Relaxed structures: Zr3GeO8

In Zr3GeO8, one Zr atom in 12 (site 1 of 2) was replaced by In or Sb. All runs used one cell of 48 atoms, in which the atoms and the lattice relaxed.

In substituting for Zr (site 1 of 2) in Zr3GeO8 (Cmmm), 1 in 12, relaxed in PBEsol:
{"group": "Fmmm", "cell": {"a": 12.676, "b": 13.428, "c": 13.445}, "sites": [["Ge", "8f", 0.25, 0.25, 0.25], ["Ge", "8g", 0.2498, 0, 0], ["In", "4b", 0, 0, 0.5], ["O", "8h", 0, 0.1533, 0], ["O", "8h", 0, 0.1554, 0.5], ["O", "16k", 0.25, 0.1057, 0.25], ["O", "16m", 0, 0.0968, 0.25], ["O", "16n", 0.1347, 0, 0.0942], ["O", "16n", 0.1406, 0, 0.4042], ["O", "16o", 0.2494, 0.1454, 0], ["O", "32p", 0.1352, 0.2499, 0.1564], ["Zr", "4a", 0, 0, 0], ["Zr", "8c", 0, 0.25, 0.25], ["Zr", "16n", 0.1281, 0, 0.2517], ["Zr", "16o", 0.1278, 0.2485, 0.5]]}

Sb substituting for Zr (site 1 of 2) in Zr3GeO8 (Cmmm), 1 in 12, relaxed in PBEsol:
{"group": "Fmmm", "cell": {"a": 12.65, "b": 13.407, "c": 13.471}, "sites": [["Ge", "8f", 0.25, 0.25, 0.25], ["Ge", "8g", 0.2498, 0, 0.5], ["O", "8h", 0, 0.1516, 0.5], ["O", "8h", 0, 0.1536, 0], ["O", "16k", 0.25, 0.1045, 0.25], ["O", "16m", 0, 0.0966, 0.2502], ["O", "16n", 0.1328, 0, 0.4064], ["O", "16n", 0.1347, 0, 0.0939], ["O", "16o", 0.2497, 0.1449, 0], ["O", "32p", 0.1349, 0.2499, 0.1561], ["Sb", "4b", 0, 0, 0.5], ["Zr", "4a", 0, 0, 0], ["Zr", "8c", 0, 0.25, 0.25], ["Zr", "16n", 0.1279, 0, 0.2479], ["Zr", "16o", 0.129, 0.2499, 0.5]]}
